Relaxed structures: TaSnS3Se

In TaSnS3Se, every Ta atom was replaced by Ti, Nb or Pt. Each began in the structure of TaSnS3Se, and the atoms and the lattice relaxed within its symmetry.

PtSnS3Se (P3m1), held on the lattice of TaSnS3Se, relaxed in PBE+D3(BJ) (VASP):
{"group": "P3m1", "cell": {"a": 3.541, "c": 11.88}, "sites": [["Pt", "1a", 0, 0, 0.1285], ["S", "1b", "1/3", "2/3", 0.0241], ["S", "1b", "1/3", "2/3", 0.4882], ["S", "1c", "2/3", "1/3", 0.2325], ["Se", "1a", 0, 0, 0.7595], ["Sn", "1c", "2/3", "1/3", 0.6172]]}
